Relaxed structures: Sn2PtSe6

In Sn2PtSe6, one Se atom in 18 (next to 1 Pt and 2 Sn) was replaced by P, Cl or Bi. All runs used one cell of 27 atoms, in which the atoms and the lattice relaxed.

P substituting for Se (next to 1 Pt and 2 Sn) in Sn2PtSe6 (C2/m), 1 in 18, relaxed in r2SCAN+rVV10:
27
Lattice="-2.0537 0 8.3992 -6.6231 -5.7245 -0.3528 6.6231 -5.7245 0.3528" pbc="T T T"
Se -4.933 -5.685 0.095
Se 1.691 -3.855 0.448
Se 1.666 -7.633 0.505
Sn -2.513 -9.532 1.276
Sn -2.513 -5.733 1.276
Sn -2.54 -1.908 1.282
Se -0.256 -1.908 2.738
Se -0.224 -9.551 2.753
Se -0.224 -5.715 2.753
Se -3.271 -7.633 3
Se -3.271 -3.814 3.05
Se 3.352 -5.727 3.403
Pt -0.987 -7.633 4.218
Pt -1.045 -3.809 4.206
Pt 5.578 -5.731 4.559
Se -5.43 -5.759 5.004
P 1.08 -7.633 5.377
Se 1.193 -3.782 5.357
Se -1.819 -9.537 5.657
Se -1.819 -5.728 5.657
Se -1.852 -1.908 5.667
Sn 0.526 -9.503 7.074
Sn 0.526 -5.762 7.074
Sn 0.448 -1.908 7.136
Se -3.714 -7.633 7.916
Se -3.687 -3.818 7.954
Se 2.937 -5.722 8.307

P substituting for Se (next to 1 Pt and 2 Sn) in Sn2PtSe6 (C2/m), 1 in 18, relaxed in rVV10:
27
Lattice="-1.7736 0 8.5191 -6.457 -5.9059 -0.538 6.457 -5.9059 0.538" pbc="T T T"
Se -4.881 -5.857 0.01
Se 1.576 -3.986 0.548
Se 1.552 -7.875 0.608
Sn -2.405 -9.838 1.237
Sn -2.405 -5.911 1.237
Sn -2.419 -1.969 1.233
Se -0.058 -9.853 2.797
Se -0.058 -5.896 2.797
Se -0.085 -1.969 2.775
Se -3.154 -7.875 3.018
Se -3.16 -3.924 3.062
Se 3.297 -5.92 3.6
Pt -0.84 -7.875 4.29
Pt -0.902 -3.928 4.265
Pt 5.555 -5.915 4.803
Se -5.096 -5.935 4.936
P 1.257 -7.875 5.47
Se 1.361 -3.908 5.474
Se -1.705 -9.843 5.738
Se -1.705 -5.906 5.738
Se -1.738 -1.969 5.745
Sn 0.692 -9.781 7.224
Sn 0.692 -5.968 7.224
Sn 0.605 -1.969 7.303
Se -3.324 -7.875 7.944
Se -3.297 -3.939 7.965
Se 3.16 -5.904 8.503

Cl substituting for Se (next to 1 Pt and 2 Sn) in Sn2PtSe6 (C2/m), 1 in 18, relaxed in r2SCAN+rVV10:
27
Lattice="-2.28 0 8.4822 -6.7961 -5.7025 -0.2212 6.7961 -5.7025 0.2212" pbc="T T T"
Se -5.099 -5.751 0.251
Se 1.736 -7.603 0.374
Se 1.697 -3.753 0.472
Sn -2.587 -9.515 1.325
Sn -2.587 -5.692 1.325
Sn -2.571 -1.901 1.319
Se -0.3 -9.494 2.772
Se -0.3 -5.713 2.772
Se -0.283 -1.901 2.787
Se -3.324 -7.603 3.123
Se -3.357 -3.792 3.075
Se 3.439 -5.712 3.296
Pt -7.918 -5.701 4.01
Pt -1.132 -7.603 4.217
Pt -1.122 -3.804 4.231
Se -5.702 -5.677 5.173
Cl 1.065 -7.603 5.42
Se 1.094 -3.827 5.394
Se -1.95 -9.501 5.682
Se -1.95 -5.706 5.682
Se -1.953 -1.901 5.68
Sn -6.547 -3.899 7.015
Sn 0.325 -1.901 7.14
Sn 0.25 -5.605 7.236
Se -4.036 -3.797 8.011
Se -4.022 -7.603 8.055
Se 2.76 -5.708 8.232

Cl substituting for Se (next to 1 Pt and 2 Sn) in Sn2PtSe6 (C2/m), 1 in 18, relaxed in rVV10:
27
Lattice="-1.9879 0 8.6104 -6.6043 -5.8734 -0.407 6.6043 -5.8734 0.407" pbc="T T T"
Se -5.045 -5.919 0.167
Se 1.607 -7.831 0.502
Se 1.56 -3.87 0.574
Sn -2.456 -9.802 1.277
Sn -2.456 -5.86 1.277
Sn -2.428 -1.958 1.27
Se -0.134 -9.77 2.816
Se -0.134 -5.892 2.816
Se -0.102 -1.958 2.839
Se -3.208 -7.831 3.129
Se -3.222 -3.897 3.075
Se 3.383 -5.892 3.482
Pt -7.573 -5.867 3.89
Pt -1 -7.831 4.279
Pt -0.968 -3.922 4.297
Se -5.34 -5.839 5.113
Cl 1.209 -7.831 5.54
Se 1.265 -3.95 5.52
Se -1.833 -9.788 5.771
Se -1.833 -5.875 5.771
Se -1.825 -1.958 5.758
Sn 0.492 -1.958 7.306
Sn 0.402 -9.884 7.421
Sn 0.402 -5.778 7.421
Se -3.607 -3.903 8.027
Se -3.596 -7.831 8.062
Se 2.998 -5.886 8.434

Bi substituting for Se (next to 1 Pt and 2 Sn) in Sn2PtSe6 (C2/m), 1 in 18, relaxed in r2SCAN+rVV10:
27
Lattice="-2.2595 0 8.5484 -6.8565 -5.6794 -0.2529 6.8565 -5.6794 0.2529" pbc="T T T"
Se -5.086 -5.675 0.15
Se 1.771 -3.791 0.403
Se 1.725 -7.573 0.552
Sn -2.629 -9.434 1.331
Sn -2.629 -5.711 1.331
Sn -2.638 -1.893 1.359
Se -0.337 -9.481 2.793
Se -0.337 -5.664 2.793
Se -0.363 -1.893 2.812
Se -3.504 -7.573 3.008
Se -3.373 -3.814 3.136
Se 3.484 -5.652 3.389
Pt -1.145 -7.573 4.227
Pt -1.141 -3.792 4.294
Pt 5.716 -5.674 4.546
Bi 1.41 -7.573 5.194
Se -5.753 -5.683 5.171
Se 1.104 -3.783 5.424
Se -1.929 -9.425 5.734
Se -1.929 -5.72 5.734
Se -1.926 -1.893 5.785
Sn 0.393 -1.893 7.205
Sn 0.332 -9.446 7.281
Sn 0.332 -5.699 7.281
Se -4.012 -7.573 8.103
Se -4.02 -3.798 8.183
Se 2.836 -5.668 8.435

Bi substituting for Se (next to 1 Pt and 2 Sn) in Sn2PtSe6 (C2/m), 1 in 18, relaxed in rVV10 (doubtful: it relaxed to a cell whose proportions differ from the given one's by over 8%):
27
Lattice="-1.7835 0 8.6154 -6.5338 -5.9314 -0.5514 6.5338 -5.9314 0.5514" pbc="T T T"
Se -4.942 -5.924 0.021
Se 1.592 -3.962 0.572
Se 1.57 -7.909 0.693
Sn -2.417 -9.843 1.217
Sn -2.417 -5.974 1.217
Sn -2.409 -1.977 1.23
Se -0.103 -9.889 2.831
Se -0.103 -5.928 2.831
Se -0.108 -1.977 2.83
Se -3.264 -7.909 3.006
Se -3.169 -3.956 3.096
Se 3.365 -5.93 3.647
Pt -0.934 -7.909 4.258
Pt -0.917 -3.949 4.321
Pt 5.617 -5.936 4.872
Se -5.181 -5.965 4.976
Bi 1.647 -7.909 5.362
Se 1.353 -3.92 5.527
Se -1.717 -9.864 5.774
Se -1.717 -5.953 5.774
Se -1.726 -1.977 5.822
Sn 0.621 -9.908 7.438
Sn 0.621 -5.909 7.438
Sn 0.669 -1.977 7.352
Se -3.344 -7.909 8.009
Se -3.333 -3.979 8.098
Se 3.201 -5.907 8.649
